Relaxed structures: LaGaO3

Biaxial strain was applied to LaGaO3 in the (010) plane. Positive strain is tensile. The atoms and the rest of the lattice relaxed, so that the only stress is the imposed one.

LaGaO3 (Imma), -0.8% biaxial strain in the (010) plane, relaxed in PBEsol (Quantum ESPRESSO):
{"group": "Imma", "cell": {"a": 5.426, "b": 7.798, "c": 5.493}, "sites": [["Ga", "4b", 0, 0, 0.5], ["La", "4e", 0, 0.25, 0.0074], ["O", "4e", 0, 0.25, 0.5762], ["O", "8g", 0.25, 0.0426, 0.25]]}

LaGaO3 (Imma), -1.6% biaxial strain in the (010) plane, relaxed in PBEsol (Quantum ESPRESSO):
{"group": "Imma", "cell": {"a": 5.382, "b": 7.863, "c": 5.448}, "sites": [["Ga", "4b", 0, 0, 0.5], ["La", "4e", 0, 0.25, 0.9923], ["O", "4e", 0, 0.25, 0.4257], ["O", "8g", 0.25, 0.0423, 0.75]]}

LaGaO3 (Imma), -2.4% biaxial strain in the (010) plane, relaxed in PBEsol (Quantum ESPRESSO):
{"group": "Imma", "cell": {"a": 5.338, "b": 7.933, "c": 5.404}, "sites": [["Ga", "4b", 0, 0, 0.5], ["La", "4e", 0, 0.25, 0.9917], ["O", "4e", 0, 0.25, 0.4274], ["O", "8g", 0.25, 0.0422, 0.75]]}

LaGaO3 (Imma), -2.4% biaxial strain in the (010) plane, other dimensions held, relaxed in PBEsol (Quantum ESPRESSO):
{"group": "Imma", "cell": {"a": 5.338, "b": 7.741, "c": 5.404}, "sites": [["Ga", "4b", 0, 0, 0.5], ["La", "4e", 0, 0.25, 0.9937], ["O", "4e", 0, 0.25, 0.4284], ["O", "8g", 0.25, 0.0402, 0.75]]}
